Relaxed structures: CdMnTe2

Films of CdMnTe2 with (11-20) faces were cut to different thicknesses. Each has the bulk's composition, and bare surfaces. The in-plane lattice was held at the bulk's, and all atoms relaxed.

The (11-20) surface of CdMnTe2 (P-3m1), 4.1 Å film, spin-polarized, relaxed in LDA (Quantum ESPRESSO):
8
Lattice="6.6758 0 0 0 7.0494 0 0 0 15.03" pbc="T T F"
Te 5.11 1.762 6.072
Te 1.565 5.287 6.072
Mn 0 0 7.515
Cd 3.338 0 7.515
Mn 0 3.525 7.515
Cd 3.338 3.525 7.515
Te 1.565 1.762 8.958
Te 5.11 5.287 8.958

The (11-20) surface of CdMnTe2 (P-3m1), 6.1 Å film, spin-polarized, relaxed in LDA (Quantum ESPRESSO):
12
Lattice="6.6758 0 0 0 7.0494 0 0 0 17.0599" pbc="T T F"
Te 5.167 1.449 6.287
Te 1.509 5.601 6.287
Cd 3.338 3.525 6.569
Mn 0 3.525 6.908
Mn 0 0 8.53
Cd 3.338 0 8.53
Te 1.561 2.188 8.53
Te 5.115 4.861 8.53
Mn 0 3.525 10.152
Cd 3.338 3.525 10.491
Te 5.167 1.449 10.772
Te 1.509 5.601 10.772

The (11-20) surface of CdMnTe2 (P-3m1), 8.1 Å film, spin-polarized, relaxed in LDA (Quantum ESPRESSO):
16
Lattice="6.6758 0 0 0 7.0494 0 0 0 19.0899" pbc="T T F"
Te 5.168 1.762 5.792
Te 1.508 5.287 5.792
Cd 3.338 0 7.17
Cd 3.338 3.525 7.17
Mn 0 0 7.289
Mn 0 3.525 7.289
Te 1.611 1.762 8.667
Te 5.065 5.287 8.667
Te 5.065 1.762 10.422
Te 1.611 5.287 10.422
Mn 0 0 11.801
Mn 0 3.525 11.801
Cd 3.338 0 11.92
Cd 3.338 3.525 11.92
Te 1.508 1.762 13.298
Te 5.168 5.287 13.298
